Computed properties of YIrRh2C (P4/mmm)

This crystal was modelled from YRuRh2C (P4/mmm) by replacing Ru by Ir.

Method
r2SCAN: meta-GGA DFT (our DFT code), gave the structure
PBEsol: plane-wave DFT (our DFT code), relaxed for itself
PET-OMat-S: machine-learned potential, relaxed for itself
MS1: meta-GGA DFT (VASP), relaxed for itself

Computing times, on virtual CPUs of a shared AMD EPYC server
Method | k-points | One run
r2SCAN (our DFT code) | 8×8×9 | 32 s on 1 CPU
r2SCAN (GPAW) | 8×8×9 | not given
PBEsol (our DFT code) | 8×8×9 | 19 s on 1 CPU
MS1 (VASP) | 8×8×9 | not given
r2SCAN+D3(BJ)-ATM (our DFT code) | 8×8×9 | 65 s on 1 CPU
HSE06 (VASP) | 8×8×8 | not given
PET-OMat-S | n/a | under 1 s on 1 CPU
One run is the wall time to compute the 5-atom cell from scratch, at fixed geometry with those k-points, plus any analysis of its bands, orbitals and charges, which differs between methods. HSE06 (VASP) takes its exact exchange from every second k-point along each axis.

The formation energy's elemental references include diamond-cubic C. MS1 is a meta-GGA “made simple”, with one fitted parameter.

Structure
{"space_group": "P4/mmm (No. 123)", "abc_angstrom": [4.22, 4.22, 4.06], "angles": [90, 90, 90], "sites": [["C", "1d", 0.5, 0.5, 0.5], ["Y", "1a", 0, 0, 0], ["Ir", "1c", 0.5, 0.5, 0], ["Rh", "2e", 0, 0.5, 0.5]]}

Stability
At 0 K, PBEsol finds no imaginary vibration at the zone centre.

Properties
Property | r2SCAN | PBEsol | PET-OMat-S | MS1
Formation energy (eV/atom) | −0.506 | −0.453 | −0.464 | −0.351
Volume per atom (Å³) | 14.46 | 14.17 | 14.69 | 14.39
Bulk modulus (GPa) | n/a | 231 | 206 | n/a
Shear modulus (GPa) | n/a | 86 | 74 | n/a
Debye temperature from elasticity (K) | n/a | 375 | 350 | n/a
Highest TO phonon at Γ (cm⁻¹) | n/a | 525 | 512 | n/a

It has no band gap in r2SCAN. It has none in HSE06 either.